Relaxed structures: Ti8Ta8C15N

A second N atom was put on C sites at different distances from the first, in N-doped TiTaC2. All runs used one cell of 32 atoms, in which the atoms and the lattice relaxed.

Ti8Ta8C15N (Fmm2), relaxed in r2SCAN:
{"group": "Fmm2", "cell": {"a": 8.783, "b": 8.787, "c": 17.597}, "sites": [["C", "4a", 0, 0, 0.0008], ["C", "4a", 0, 0, 0.249], ["C", "4a", 0, 0, 0.5014], ["C", "8b", 0.25, 0.25, 0.2509], ["C", "8b", 0.25, 0.25, 0.4991], ["C", "8c", 0, 0.2491, 0.6263], ["C", "8c", 0, 0.2492, 0.8737], ["C", "8d", 0.2493, 0, 0.8755], ["C", "8d", 0.2493, 0, 0.6246], ["N", "4a", 0, 0, 0.7493], ["Ta", "4a", 0, 0, 0.3763], ["Ta", "4a", 0, 0, 0.877], ["Ta", "8b", 0.25, 0.25, 0.1251], ["Ta", "8c", 0, 0.2499, 0.4999], ["Ta", "8d", 0.2462, 0, 0.2502], ["Ti", "4a", 0, 0, 0.1234], ["Ti", "4a", 0, 0, 0.6225], ["Ti", "8b", 0.25, 0.25, 0.3751], ["Ti", "8c", 0, 0.2491, 0.2502], ["Ti", "8d", 0.2498, 0, 0.4997]]}

Ti8Ta8C15N (Fmm2), relaxed in PBEsol:
{"group": "Fmm2", "cell": {"a": 8.73, "b": 8.736, "c": 17.478}, "sites": [["C", "4a", 0, 0, 0.001], ["C", "4a", 0, 0, 0.2488], ["C", "4a", 0, 0, 0.5016], ["C", "8b", 0.25, 0.25, 0.2511], ["C", "8b", 0.25, 0.25, 0.4989], ["C", "8c", 0, 0.2492, 0.6265], ["C", "8c", 0, 0.2494, 0.8735], ["C", "8d", 0.2494, 0, 0.6243], ["C", "8d", 0.2494, 0, 0.8758], ["N", "4a", 0, 0, 0.749], ["Ta", "4a", 0, 0, 0.376], ["Ta", "4a", 0, 0, 0.8766], ["Ta", "8b", 0.25, 0.25, 0.125], ["Ta", "8c", 0, 0.2499, 0.4999], ["Ta", "8d", 0.2474, 0, 0.2502], ["Ti", "4a", 0, 0, 0.1237], ["Ti", "4a", 0, 0, 0.623], ["Ti", "8b", 0.25, 0.25, 0.3751], ["Ti", "8c", 0, 0.2489, 0.2502], ["Ti", "8d", 0.2499, 0, 0.4998]]}

Ti4Ta4C7N (C2/m), close pair, relaxed in r2SCAN:
{"group": "C2/m", "cell": {"a": 8.781, "b": 8.777, "c": 9.82, "beta": 116.55}, "sites": [["C", "4i", 0.0648, 0, 0.8777], ["C", "4i", 0.1876, 0.5, 0.6269], ["C", "4i", 0.1899, 0, 0.6283], ["C", "8j", 0.0632, 0.2508, 0.3762], ["C", "8j", 0.1882, 0.2508, 0.1264], ["N", "4i", 0.0623, 0.5, 0.8772], ["Ta", "4i", 0.0633, 0, 0.377], ["Ta", "4i", 0.0643, 0.5, 0.3781], ["Ta", "8j", 0.0627, 0.2459, 0.8755], ["Ti", "4i", 0.1872, 0, 0.1275], ["Ti", "4i", 0.1918, 0.5, 0.1298], ["Ti", "8j", 0.1876, 0.25, 0.6254]]}

Ti4Ta4C7N (C2/m), close pair, relaxed in PBEsol:
{"group": "C2/m", "cell": {"a": 8.731, "b": 8.723, "c": 9.756, "beta": 116.57}, "sites": [["C", "4i", 0.0647, 0, 0.878], ["C", "4i", 0.1879, 0.5, 0.6273], ["C", "4i", 0.1898, 0, 0.6285], ["C", "8j", 0.0635, 0.2507, 0.3769], ["C", "8j", 0.1885, 0.2507, 0.1269], ["N", "4i", 0.0627, 0.5, 0.8778], ["Ta", "4i", 0.0631, 0, 0.3764], ["Ta", "4i", 0.0638, 0.5, 0.3773], ["Ta", "8j", 0.0626, 0.2472, 0.8754], ["Ti", "4i", 0.1867, 0, 0.1268], ["Ti", "4i", 0.1914, 0.5, 0.1288], ["Ti", "8j", 0.1876, 0.25, 0.6253]]}

Ti4Ta4C7N (I-42m), middle pair, relaxed in r2SCAN:
{"group": "I-42m", "cell": {"a": 6.207, "c": 17.565}, "sites": [["C", "4e", 0, 0, 0.3759], ["C", "8h", 0, 0.5, 0.126], ["C", "8i", 0.2482, 0.2482, 0.9991], ["C", "8i", 0.2499, 0.2499, 0.251], ["N", "4e", 0, 0, 0.1234], ["Ta", "4c", 0, 0.5, 0], ["Ta", "4e", 0, 0, 0.2506], ["Ta", "8i", 0.2451, 0.2451, 0.6252], ["Ti", "2a", 0, 0, 0], ["Ti", "2b", 0, 0, 0.5], ["Ti", "4d", 0, 0.5, 0.25], ["Ti", "8i", 0.2497, 0.2497, 0.3748]]}

Ti4Ta4C7N (I-42m), middle pair, relaxed in PBEsol:
{"group": "I-42m", "cell": {"a": 6.169, "c": 17.454}, "sites": [["C", "4e", 0, 0, 0.3761], ["C", "8h", 0, 0.5, 0.1262], ["C", "8i", 0.2485, 0.2485, 0.9988], ["C", "8i", 0.25, 0.25, 0.2512], ["N", "4e", 0, 0, 0.1233], ["Ta", "4c", 0, 0.5, 0], ["Ta", "4e", 0, 0, 0.2505], ["Ta", "8i", 0.2467, 0.2467, 0.6251], ["Ti", "2a", 0, 0, 0], ["Ti", "2b", 0, 0, 0.5], ["Ti", "4d", 0, 0.5, 0.25], ["Ti", "8i", 0.2492, 0.2492, 0.3749]]}

Ti4Ta4C7N (Fdd2), far pair, relaxed in r2SCAN:
{"group": "Fdd2", "cell": {"a": 8.771, "b": 8.778, "c": 17.587}, "sites": [["C", "8a", 0, 0, 0.2508], ["C", "8a", 0, 0, 0.499], ["C", "8a", 0, 0, 0.7515], ["C", "16b", 0.0007, 0.2492, 0.1241], ["C", "16b", 0.0007, 0.2509, 0.3759], ["N", "8a", 0, 0, 0.9993], ["Ta", "8a", 0, 0, 0.1271], ["Ta", "8a", 0, 0, 0.6264], ["Ta", "16b", 0.004, 0.2499, 0.7501], ["Ti", "8a", 0, 0, 0.3734], ["Ti", "8a", 0, 0, 0.8725], ["Ti", "16b", 0.0002, 0.2511, 0.9999]]}

Ti4Ta4C7N (Fdd2), far pair, relaxed in PBEsol:
{"group": "Fdd2", "cell": {"a": 8.717, "b": 8.728, "c": 17.469}, "sites": [["C", "8a", 0, 0, 0.251], ["C", "8a", 0, 0, 0.4987], ["C", "8a", 0, 0, 0.7516], ["C", "16b", 0.0006, 0.2508, 0.3762], ["C", "16b", 0.0007, 0.2493, 0.1238], ["N", "8a", 0, 0, 0.999], ["Ta", "8a", 0, 0, 0.1266], ["Ta", "8a", 0, 0, 0.6259], ["Ta", "16b", 0.0028, 0.2499, 0.7501], ["Ti", "8a", 0, 0, 0.3739], ["Ti", "8a", 0, 0, 0.8732], ["Ti", "16b", 0.0002, 0.2513, 0.9999]]}
